Crystal record: Ca2AgC (Cmcm)

This crystal was modelled from Ca2AgN (Cmcm) by replacing N by C.

We optimised the atoms and lattice with plane-wave r2SCAN in VASP, keeping the symmetry. We then ran vdW-DF3-opt2 (Quantum ESPRESSO) on the result. For comparison we relaxed it with PBEsol (VASP) and the machine-learned potential PET-MAD-S 1.6.

Computing times, on virtual CPUs of a shared Intel Xeon server
Method | k-points | One run
r2SCAN (VASP) | 10×7×10 | not given
r2SCAN (GPAW) | 10×7×10 | 53 min on 8 CPUs
PBEsol (VASP) | 10×7×10 | not given
vdW-DF3-opt2 (Quantum ESPRESSO) | 10×7×10 | not given
r2SCAN+rVV10 (VASP) | 10×7×10 | not given
PET-MAD-S 1.6 | n/a | under 1 s on 1 CPU
One run is the wall time to compute the 8-atom cell from scratch, at fixed geometry with those k-points, plus any analysis of its bands, orbitals and charges, which differs between methods.

The formation energy's elemental references include diamond-cubic C. vdW-DF3-opt2 is a nonlocal van der Waals functional of the third generation, whose exchange and kernel were fitted together to molecular dimers. The density of states is a broadened average over interpolated bands, and can be 20% or more from the value at the Fermi level itself.

data_Ca2AgC
_symmetry_space_group_name_H-M 'Cmcm'
_symmetry_Int_Tables_number 63
_cell_length_a 3.518
_cell_length_b 19.693
_cell_length_c 5.045
_cell_angle_alpha 90
_cell_angle_beta 90
_cell_angle_gamma 90
loop_
_atom_site_label
_atom_site_fract_x
_atom_site_fract_y
_atom_site_fract_z
C1 0 0.3124 0.25
Ca1 0 0.0984 0.75
Ca2 0 0.7142 0.25
Ag1 0 0.5366 0.25

Property | r2SCAN | PBEsol | PET-MAD-S 1.6 | vdW-DF3-opt2
Formation energy (eV/atom) | 0.179 | 0.248 | 0.215 | n/a
Volume per atom (Å³) | 21.85 | 20.98 | 21.72 | n/a
Bulk modulus (GPa) | n/a | n/a | 45 | n/a
Density of states within 0.4 eV of E_F (states/eV per atom) | 0.60 | 0.64 | n/a | 0.68

It has no band gap in r2SCAN.

At 0 K, PET-MAD-S 1.6 finds no imaginary vibration in a supercell of 64 atoms. In r2SCAN it is unstable against its elements.